Relaxed structures: MnCoPt3Ni3

In MnCoPt3Ni3, every Ni atom was replaced by Fe or Pd. Each began in the structure of MnCoPt3Ni3, and the atoms and the lattice relaxed within its symmetry.

MnCoPt3Ni3 (P-4m2), spin-polarized, relaxed in PBE:
{"group": "P-4m2", "cell": {"a": 3.737, "c": 7.554}, "sites": [["Co", "1a", 0, 0, 0], ["Mn", "1d", 0, 0, 0.5], ["Ni", "1b", 0.5, 0.5, 0], ["Ni", "2g", 0, 0.5, 0.2371], ["Pt", "1c", 0.5, 0.5, 0.5], ["Pt", "2g", 0, 0.5, 0.7662]]}

MnCoPt3Fe3 (P-4m2), spin-polarized, relaxed in PBE:
{"group": "P-4m2", "cell": {"a": 3.75, "c": 7.763}, "sites": [["Co", "1a", 0, 0, 0], ["Fe", "1b", 0.5, 0.5, 0], ["Fe", "2g", 0, 0.5, 0.2336], ["Mn", "1d", 0, 0, 0.5], ["Pt", "1c", 0.5, 0.5, 0.5], ["Pt", "2g", 0, 0.5, 0.7627]]}

MnCoPt3Pd3 (P-4m2), spin-polarized, relaxed in PBE:
{"group": "P-4m2", "cell": {"a": 3.897, "c": 7.817}, "sites": [["Co", "1a", 0, 0, 0], ["Mn", "1d", 0, 0, 0.5], ["Pd", "1b", 0.5, 0.5, 0], ["Pd", "2g", 0, 0.5, 0.2468], ["Pt", "1c", 0.5, 0.5, 0.5], ["Pt", "2g", 0, 0.5, 0.754]]}

MnCoPt3Pd3 (P-4m2), held on the lattice of MnCoPt3Ni3, spin-polarized, relaxed in PBE:
{"group": "P-4m2", "cell": {"a": 3.737, "c": 7.554}, "sites": [["Co", "1a", 0, 0, 0], ["Mn", "1d", 0, 0, 0.5], ["Pd", "1b", 0.5, 0.5, 0], ["Pd", "2g", 0, 0.5, 0.2467], ["Pt", "1c", 0.5, 0.5, 0.5], ["Pt", "2g", 0, 0.5, 0.754]]}
